Relaxed structures: Au2O3I

In Au2O3I, every O atom was replaced by C, N or S. Each began in the structure of Au2O3I, and the atoms and the lattice relaxed within its symmetry.

Au2C3I (R-3m), held on the lattice of Au2O3I, relaxed in PBEsol (VASP):
{"group": "R-3m", "cell": {"a": 6.719, "c": 15.603}, "sites": [["Au", "3b", 0, 0, 0.5], ["Au", "9e", 0, 0.5, 0], ["C", "18h", 0.0668, 0.5334, 0.2635], ["I", "6c", 0, 0, 0.1083]]}
